Crystal record: Zn4CdSSe2Te2 (Cm)

This crystal was modelled from Zn5SSe2Te2 (Cm; itself made from ZnSe by substitution) by replacing 20% of the Zn by Cd in an ordered pattern.

The geometry is from PBE (VASP, 450 eV cutoff) under symmetry constraints. Single-point runs followed with the hybrid HSE06@PBE (GPAW). Values from the machine-learned potential PET-OMat-S follow a separate relaxation.

Computing times, on virtual CPUs of a shared server
Method | k-points | One run
PBE (VASP) | 7×7×7 | not given
HSE06@PBE (GPAW) | 4×4×4 | 27 min on 8 CPUs
PET-OMat-S | n/a | under 1 s on 1 CPU
One run is the wall time to compute the 10-atom cell from scratch, at fixed geometry with those k-points, plus any analysis of its bands, orbitals and charges, which differs between methods.

Spin-orbit coupling is left out of the properties listed below, though the crystal holds Te. The formation energy's elemental references include the S8 molecule.

Band gap (eV): PBE gives 0.77, HSE06@PBE gives 1.58
Formation energy (eV/atom): PBE gives −0.587, PET-OMat-S gives −0.596
Volume per atom (Å³): PBE gives 26.31, PET-OMat-S gives 26.37
Bulk modulus (GPa): PET-OMat-S gives 49
Harmonic-mean electron mass (m_e): PBE gives 0.084
Harmonic-mean hole mass (m_e): PBE gives 0.19

In PBE the gap is direct; the valence edge is mainly Te p and Se p. The force field Stillinger-Weber disagrees on the bulk modulus, giving 73 GPa.

At 0 K, PET-OMat-S finds no imaginary vibration in a supercell of 80 atoms.

The crystal is monoclinic (Cm). Its primitive cell in POSCAR format:
Zn4CdSSe2Te2
1.0
0 -4.2059 0
-6.9912 2.1029 0.016
-1.886 2.1029 -8.945
S Cd Zn Se Te
1 1 4 2 2
Direct
0.9988 0.7415 0.2562
0.0097 0.0075 0.0119
0.2065 0.6045 0.8085
0.3919 0.1788 0.6051
0.582 0.782 0.3821
0.8122 0.4295 0.1949
0.2167 0.3773 0.056
0.3966 0.9454 0.8477
0.5959 0.5424 0.6495
0.7896 0.1412 0.438